Computed properties of SnPtS3Se (Ima2)

The starting structure is that of SnS2 (Fd-3m), with 1/2 of the Sn replaced by Pt and 1/4 of the S replaced by Se in one ordered arrangement.

r2SCAN: meta-GGA DFT (VASP), gave the structure
HSEsol: hybrid DFT (VASP), at the r2SCAN geometry
PBEsol: plane-wave DFT (GPAW), relaxed for itself

Computing times, on virtual CPUs of a shared server
Method | k-points | One run
r2SCAN (VASP) | 6×6×6 | not given
r2SCAN (GPAW) | 6×6×6 | 16 min on 8 CPUs
PBEsol (GPAW) | 6×6×6 | 5.4 min on 8 CPUs
HSEsol (VASP) | 3×3×3 | not given
One run is the wall time to compute the 12-atom cell from scratch, at fixed geometry with those k-points, plus any analysis of its bands, orbitals and charges, which differs between methods.

The HSEsol k-mesh misses a band edge, which was reached by a step of 0.32 eV along the r2SCAN bands. Spin-orbit coupling is left out of the properties listed below, though the crystal holds Pt. The formation energy's elemental references include the S8 molecule.

Property | r2SCAN | HSEsol | PBEsol
Band gap (eV) | 0.68 | 1.30 | 0.39
Formation energy (eV/atom) | −0.471 | n/a | −0.429
Volume per atom (Å³) | 23.07 | n/a | 22.62
Harmonic-mean electron mass (m_e) | 0.443 | n/a | n/a
Harmonic-mean hole mass (m_e) | 0.56 | n/a | n/a

In r2SCAN the gap is indirect; the valence edge is mainly Se p and S p; the conduction edge is mainly Pt d and S p.

At 0 K, the machine-learned potential SevenNet-0 finds no imaginary vibration at the zone centre.

{"space_group": "Ima2 (No. 46)", "abc_angstrom": [7.523, 10.23, 7.195], "angles": [90, 90, 90], "sites": [["S", "4b", 0.25, 0.0137, 0.0025], ["S", "8c", 0.0388, 0.2512, 0.2513], ["Se", "4b", 0.25, 0.0036, 0.4887], ["Sn", "4a", 0, 0, 0.7561], ["Pt", "4b", 0.25, 0.25, 0.0001]]}